Relaxed structures: V3CrMn

In V3CrMn, one Mn atom in 6 was replaced by Cu, Cd or Re. All runs used one cell of 30 atoms, in which the atoms and the lattice relaxed.

V3CrMn (C2/c), relaxed in r2SCAN:
{"group": "C2/c", "cell": {"a": 4.095, "b": 14.545, "c": 4.07, "beta": 90.07}, "sites": [["Cr", "4e", 0, 0.3496, 0.75], ["Mn", "4e", 0, 0.1502, 0.75], ["V", "4e", 0, 0.0553, 0.25], ["V", "4e", 0, 0.2503, 0.25], ["V", "4e", 0, 0.4452, 0.25]]}

V3CrMn (C2/c), relaxed in PBEsol:
{"group": "C2/c", "cell": {"a": 4.068, "b": 14.434, "c": 4.048, "beta": 90.06}, "sites": [["Cr", "4e", 0, 0.3497, 0.75], ["Mn", "4e", 0, 0.1502, 0.75], ["V", "4e", 0, 0.0544, 0.25], ["V", "4e", 0, 0.2503, 0.25], ["V", "4e", 0, 0.4459, 0.25]]}

V3CrMn (C2/c), relaxed in HSE03:
{"group": "C2/c", "cell": {"a": 4.066, "b": 14.515, "c": 4.052, "beta": 90.06}, "sites": [["Cr", "4e", 0, 0.3496, 0.75], ["Mn", "4e", 0, 0.15, 0.75], ["V", "4e", 0, 0.0569, 0.25], ["V", "4e", 0, 0.2504, 0.25], ["V", "4e", 0, 0.4439, 0.25]]}

V3CrMn (C2/c), relaxed in HSE06:
{"group": "C2/c", "cell": {"a": 4.063, "b": 14.511, "c": 4.048, "beta": 90.07}, "sites": [["Cr", "4e", 0, 0.3496, 0.75], ["Mn", "4e", 0, 0.1499, 0.75], ["V", "4e", 0, 0.0571, 0.25], ["V", "4e", 0, 0.2504, 0.25], ["V", "4e", 0, 0.4437, 0.25]]}

Cu substituting for Mn in V3CrMn (C2/c), 1 in 6, relaxed in r2SCAN:
30
Lattice="4.0914 0 -4.0861 -2.0437 -7.2982 -4.0841 -2.0437 7.2982 -4.0841" pbc="T T T"
V 0.02 0.819 -11.219
V 0.003 -3.643 -9.191
V 0.003 -0.809 -9.191
V -2.051 0.799 -9.19
Mn 0.003 2.195 -9.191
Cr -0.005 -5.108 -7.153
V 2.002 -3.671 -7.152
Mn -0.001 -2.185 -7.152
V -0.014 0.819 -7.162
V -2.043 -3.64 -7.148
V -2.043 -0.803 -7.148
V 1.999 -0.781 -7.149
Cr -2.043 2.219 -7.148
Cr 2.055 2.19 -7.145
V 0.048 3.628 -7.146
Mn 2.05 5.113 -7.145
V 0.007 -0.785 -5.158
Mn -2.041 -5.102 -5.106
V 0.006 -3.684 -5.15
Cr -2.025 -2.197 -5.089
Cr 2.047 -2.198 -5.107
V -2.035 0.799 -5.105
V 2.047 0.804 -5.107
Mn -0.001 2.196 -5.106
V -2.048 3.614 -5.061
Cr -0.017 5.101 -5.122
Cu 0.001 -2.221 -3.064
V 2.094 -0.781 -3.064
V 0.001 0.799 -3.064
V -0.005 -0.785 -0.969

Cu substituting for Mn in V3CrMn (C2/c), 1 in 6, relaxed in PBEsol:
30
Lattice="4.069 0 -4.0604 -2.032 -7.2432 -4.0579 -2.032 7.2432 -4.0579" pbc="T T T"
V 0.02 0.802 -11.148
V 0.004 -3.616 -9.132
V 0.004 -0.792 -9.132
V -2.038 0.784 -9.133
Mn 0.004 2.177 -9.132
Cr -0.006 -5.073 -7.108
V -2.031 -3.612 -7.102
V 1.996 -3.639 -7.106
Mn -0.001 -2.17 -7.107
V -2.031 -0.787 -7.102
V 1.994 -0.769 -7.103
V -0.013 0.802 -7.117
Cr -2.031 2.199 -7.102
Cr 2.045 2.17 -7.098
V 0.043 3.604 -7.1
Mn 2.04 5.073 -7.1
Mn -2.03 -5.065 -5.073
V 0.006 -3.653 -5.113
Cr -2.016 -2.18 -5.059
Cr 2.036 -2.18 -5.074
V 0.008 -0.77 -5.12
V -2.023 0.784 -5.071
V 2.036 0.788 -5.074
Mn 0 2.178 -5.073
Cr -0.013 5.063 -5.087
V -2.036 3.59 -5.033
Cu 0.001 -2.196 -3.044
V 2.078 -0.769 -3.046
V 0.001 0.785 -3.044
V -0.005 -0.77 -0.968

Cu substituting for Mn in V3CrMn (C2/c), 1 in 6, relaxed in HSE06:
30
Lattice="4.0643 0 -4.0609 -2.0309 -7.2894 -4.0596 -2.0309 7.2894 -4.0596" pbc="T T T"
V 0.02 0.834 -11.152
V 0.002 -3.638 -9.135
V 0.002 -0.83 -9.135
V -2.04 0.811 -9.133
Mn 0.002 2.193 -9.135
Cr -0.003 -5.093 -7.108
V 1.977 -3.677 -7.11
V -2.03 -3.633 -7.105
Mn 0 -2.183 -7.108
V -2.03 -0.818 -7.105
V 1.973 -0.783 -7.108
V -0.016 0.834 -7.118
Cr -2.03 2.214 -7.105
Cr 2.038 2.196 -7.103
V 0.058 3.613 -7.101
Mn 2.035 5.106 -7.102
Mn -2.027 -5.091 -5.075
V 0.006 -3.689 -5.131
Cr -2.01 -2.194 -5.056
Cr 2.033 -2.197 -5.075
V 0.007 -0.796 -5.139
V -2.021 0.811 -5.076
V 2.033 0.817 -5.075
Mn -0.002 2.198 -5.075
Cr -0.02 5.095 -5.093
V -2.036 3.601 -5.018
Cu 0.001 -2.231 -3.045
V 2.092 -0.783 -3.043
V 0.001 0.818 -3.045
V -0.005 -0.796 -0.951

Cd substituting for Mn in V3CrMn (C2/c), 1 in 6, relaxed in r2SCAN:
30
Lattice="4.1163 0 -4.1151 -2.0601 -7.3456 -4.117 -2.0601 7.3456 -4.117" pbc="T T T"
V 0.026 0.823 -11.295
V -0.003 -3.657 -9.262
V -0.003 -0.823 -9.262
V -2.067 0.798 -9.256
Mn -0.003 2.193 -9.262
Cr -0.016 -5.14 -7.212
V -2.061 -3.655 -7.204
V 1.954 -3.732 -7.219
Mn -0.016 -2.2 -7.218
V -2.061 -0.817 -7.204
V 1.948 -0.749 -7.211
V -0.032 0.823 -7.229
Cr -2.061 2.208 -7.204
Cr 2.07 2.206 -7.194
V 0.1 3.614 -7.188
Mn 2.07 5.146 -7.189
V 0 -0.753 -5.256
Mn -2.062 -5.132 -5.152
V -0.006 -3.748 -5.242
V -2.055 0.798 -5.152
Cr -2.055 -2.21 -5.144
Cr 2.057 -2.206 -5.145
V 2.057 0.825 -5.145
Mn 0 2.214 -5.14
Cr -0.007 5.136 -5.148
V -2.056 3.597 -5.049
Cd -0.001 -2.225 -3.087
V 2.166 -0.749 -3.079
V -0.001 0.822 -3.087
V -0.002 -0.753 -0.919

Cd substituting for Mn in V3CrMn (C2/c), 1 in 6, relaxed in PBEsol:
30
Lattice="4.0938 0 -4.0882 -2.0484 -7.287 -4.0897 -2.0484 7.287 -4.0897" pbc="T T T"
V 0.026 0.806 -11.22
V -0.002 -3.627 -9.201
V -0.002 -0.805 -9.201
V -2.055 0.781 -9.197
Mn -0.002 2.173 -9.201
Cr -0.017 -5.102 -7.165
V 1.948 -3.698 -7.171
V -2.049 -3.625 -7.157
Mn -0.016 -2.184 -7.171
V -2.049 -0.8 -7.157
V 1.944 -0.737 -7.163
V -0.03 0.806 -7.181
Cr -2.049 2.184 -7.157
Cr 2.061 2.185 -7.146
V 0.096 3.589 -7.141
Mn 2.06 5.103 -7.141
V -0.006 -3.716 -5.204
V 0.001 -0.737 -5.215
Mn -2.051 -5.092 -5.118
Cr -2.047 -2.192 -5.114
Cr 2.046 -2.186 -5.111
V -2.043 0.781 -5.116
V 2.046 0.81 -5.111
Mn 0.001 2.195 -5.105
Cr -0.002 5.095 -5.11
V -2.044 3.571 -5.019
Cd -0.001 -2.203 -3.067
V 2.148 -0.737 -3.059
V -0.001 0.81 -3.067
V -0.002 -0.737 -0.919

Cd substituting for Mn in V3CrMn (C2/c), 1 in 6, relaxed in HSE06:
30
Lattice="4.0915 0 -4.0896 -2.0463 -7.3382 -4.0902 -2.0463 7.3382 -4.0902" pbc="T T T"
V 0.031 0.836 -11.223
V -0.001 -3.651 -9.202
V -0.001 -0.845 -9.202
V -2.054 0.812 -9.193
Mn -0.001 2.195 -9.202
Cr -0.01 -5.125 -7.163
V 1.932 -3.739 -7.173
V -2.047 -3.647 -7.158
Mn -0.011 -2.199 -7.17
V -2.047 -0.833 -7.158
V 1.927 -0.75 -7.167
V -0.033 0.836 -7.182
Cr -2.047 2.208 -7.158
Cr 2.055 2.214 -7.152
V 0.112 3.599 -7.142
Mn 2.056 5.14 -7.144
V -0.005 -3.755 -5.221
V 0.001 -0.763 -5.235
Mn -2.047 -5.123 -5.117
Cr -2.037 -2.208 -5.106
Cr 2.045 -2.206 -5.112
V -2.039 0.812 -5.122
V 2.045 0.839 -5.112
Mn 0 2.215 -5.108
Cr -0.01 5.13 -5.119
V -2.042 3.583 -5.004
Cd 0 -2.231 -3.067
V 2.164 -0.75 -3.058
V 0 0.834 -3.067
V -0.002 -0.763 -0.9

Re substituting for Mn in V3CrMn (C2/c), 1 in 6, relaxed in r2SCAN:
30
Lattice="4.1164 0 -4.0954 -2.0544 -7.2979 -4.0916 -2.0544 7.2979 -4.0916" pbc="T T T"
V 0.012 0.805 -11.25
V 0.006 -0.812 -9.209
V -2.048 0.795 -9.203
Mn 0.006 2.181 -9.209
Cr 0.001 -5.101 -7.165
V 2.029 -3.666 -7.168
V -2.052 -3.642 -7.161
Mn 0 -2.193 -7.167
V -2.052 -0.804 -7.161
V 2.025 -0.771 -7.169
V -0.001 0.805 -7.168
Cr -2.052 2.173 -7.161
Cr 2.065 2.197 -7.161
V 0.037 3.631 -7.158
Mn 2.066 5.105 -7.159
V 0 -0.779 -5.154
Mn -2.057 -5.105 -5.119
V -0.001 -3.677 -5.147
Cr -2.067 -2.194 -5.129
Cr 2.06 -2.19 -5.117
V -2.057 0.795 -5.119
V 2.06 0.811 -5.117
Mn 0.007 2.193 -5.112
V -2.049 3.621 -5.083
V 2.06 3.647 -5.117
Cr 0.017 5.104 -5.102
Re 0.002 -2.194 -3.07
V 2.095 -0.771 -3.066
V 0.002 0.818 -3.07
V 0.004 -0.779 -0.986

Re substituting for Mn in V3CrMn (C2/c), 1 in 6, relaxed in PBEsol:
30
Lattice="4.0904 0 -4.0709 -2.0423 -7.245 -4.068 -2.0423 7.245 -4.068" pbc="T T T"
V 0.01 0.787 -11.184
V 0.004 -0.794 -9.155
Mn 0.004 2.165 -9.155
V -2.037 0.778 -9.15
Cr 0 -5.065 -7.123
V -2.041 -3.616 -7.12
V 2.016 -3.64 -7.126
Mn -0.002 -2.177 -7.126
V -2.041 -0.788 -7.12
V 2.014 -0.756 -7.127
V -0.002 0.787 -7.126
Cr -2.041 2.155 -7.12
Cr 2.051 2.18 -7.119
V 0.035 3.605 -7.116
Mn 2.053 5.068 -7.116
Mn -2.045 -5.067 -5.089
V -0.002 -3.65 -5.117
Cr -2.056 -2.178 -5.099
Cr 2.047 -2.174 -5.087
V -0.001 -0.761 -5.121
V -2.045 0.778 -5.089
V 2.047 0.795 -5.087
Mn 0.006 2.178 -5.083
V -2.037 3.595 -5.054
V 2.047 3.621 -5.087
Cr 0.016 5.067 -5.072
Re 0.001 -2.178 -3.052
V 0.001 0.803 -3.052
V 2.08 -0.756 -3.048
V 0.004 -0.761 -0.982

Re substituting for Mn in V3CrMn (C2/c), 1 in 6, relaxed in HSE03:
30
Lattice="4.0916 0 -4.0746 -2.0424 -7.2799 -4.0712 -2.0424 7.2799 -4.0712" pbc="T T T"
V 0.012 0.822 -11.196
V 0.005 -0.838 -9.163
V -2.036 0.812 -9.155
Mn 0.005 2.173 -9.163
Cr 0.002 -5.086 -7.128
V 2.011 -3.658 -7.131
V -2.041 -3.633 -7.126
Mn 0 -2.187 -7.131
V -2.041 -0.824 -7.126
V 2.006 -0.784 -7.132
V -0.002 0.822 -7.13
Cr -2.041 2.167 -7.126
Cr 2.051 2.194 -7.127
V 0.042 3.622 -7.123
Mn 2.053 5.093 -7.123
Mn -2.045 -5.095 -5.094
V -0.002 -3.671 -5.124
Cr -2.056 -2.189 -5.103
Cr 2.047 -2.179 -5.092
V 0 -0.797 -5.133
V -2.046 0.812 -5.096
V 2.047 0.83 -5.092
Mn 0.006 2.185 -5.086
V -2.037 3.608 -5.056
V 2.047 3.636 -5.092
Cr 0.017 5.091 -5.076
Re 0.002 -2.183 -3.054
V 2.089 -0.784 -3.051
V 0.002 0.835 -3.054
V 0.003 -0.797 -0.976

Re substituting for Mn in V3CrMn (C2/c), 1 in 6, relaxed in HSE06:
30
Lattice="4.0888 0 -4.0697 -2.0423 -7.2787 -4.0677 -2.0423 7.2787 -4.0677" pbc="T T T"
V 0.009 0.825 -11.185
V 0.003 -0.841 -9.154
Mn 0.003 2.172 -9.154
V -2.037 0.814 -9.146
Cr 0 -5.086 -7.121
V 2.008 -3.657 -7.124
V -2.041 -3.631 -7.119
Mn -0.002 -2.186 -7.124
V -2.041 -0.826 -7.119
V 2.003 -0.786 -7.125
V -0.003 0.825 -7.123
Cr -2.041 2.166 -7.119
Cr 2.049 2.193 -7.119
V 0.04 3.621 -7.116
Mn 2.05 5.093 -7.116
Mn -2.045 -5.094 -5.09
V -0.003 -3.671 -5.119
Cr -2.056 -2.188 -5.099
Cr 2.045 -2.177 -5.086
V -0.001 -0.799 -5.128
V -2.046 0.814 -5.092
V 2.045 0.832 -5.086
Mn 0.005 2.184 -5.081
V -2.038 3.608 -5.051
V 2.045 3.636 -5.086
Cr 0.016 5.091 -5.071
Re 0.001 -2.182 -3.051
V 0.001 0.838 -3.051
V 2.088 -0.786 -3.047
V 0.003 -0.799 -0.974
